Trigonal Al5InN2As4 from first principles

Al5InN2As4 was derived from Al5BP2As4 (P3m1; itself made from AlAs by substitution) by replacing B by In, then replacing P by N.

How was it computed?
VASP relaxed the cell in r2SCAN, with PBE PAW potentials (N, Al, As, In_d), a 520 eV cutoff, Gaussian smearing of 0.1 eV. A copy was also relaxed with PBEsol (VASP) and WC (Quantum ESPRESSO).

Computing times, on virtual CPUs of a shared AMD EPYC server
Method | k-points | One run
r2SCAN (VASP) | 9×9×2 | not given
PBEsol (VASP) | 9×9×2 | not given
WC (Quantum ESPRESSO) | 9×9×2 | 9.3 min on 8 CPUs
HSE06 (VASP) | 8×8×2 | not given
One run is the wall time to compute the 12-atom cell from scratch, at fixed geometry with those k-points, plus any analysis of its bands, orbitals and charges, which differs between methods. HSE06 (VASP) takes its exact exchange from every second k-point along each axis.

A machine-learned potential finds that this structure, once disturbed, distorts and gains at least 147 meV per atom. Optical values are for the mean permittivity over polarisations, from direct transitions, broadened by 0.1 eV or more, and lack excitons, local fields and phonons. They have a k-mesh of their own (12×12×4), which can leave them a few per cent off. In tests on transparent crystals, the index at 589 nm was typically 11% too high in PBEsol and 6% too high in r2SCAN. In tests on known crystals, the index and extinction at 193 nm were typically 0.1 off, and at times 0.6.

Where are the atoms?
data_Al5InN2As4
_symmetry_space_group_name_H-M 'P3m1'
_symmetry_Int_Tables_number 156
_cell_length_a 3.753
_cell_length_b 3.753
_cell_length_c 18.889
_cell_angle_alpha 90
_cell_angle_beta 90
_cell_angle_gamma 120
loop_
_atom_site_label
_atom_site_fract_x
_atom_site_fract_y
_atom_site_fract_z
In1 0.3333 0.6667 0.1456
Al1 0 0 0.0063
Al2 0.6667 0.3333 0.3428
Al3 0 0 0.5218
Al4 0.3333 0.6667 0.6463
Al5 0.6667 0.3333 0.8272
N1 0.3333 0.6667 0.0305
N2 0.3333 0.6667 0.5466
As1 0.6667 0.3333 0.2142
As2 0 0 0.3928
As3 0.6667 0.3333 0.6984
As4 0 0 0.8776

What does the calculation predict?
Property | r2SCAN | PBEsol | WC
Formation energy (eV/atom) | −0.410 | −0.271 | n/a
Volume per atom (Å³) | 19.20 | 19.16 | 19.18
Reflectance at 589 nm (%) | 24.8 | 29.8 | n/a
Refractive index at 589 nm | 2.97 | 3.37 | n/a
Extinction coefficient at 193 nm | 2.58 | 2.55 | n/a

It has no band gap in r2SCAN. It has none in HSE06 either.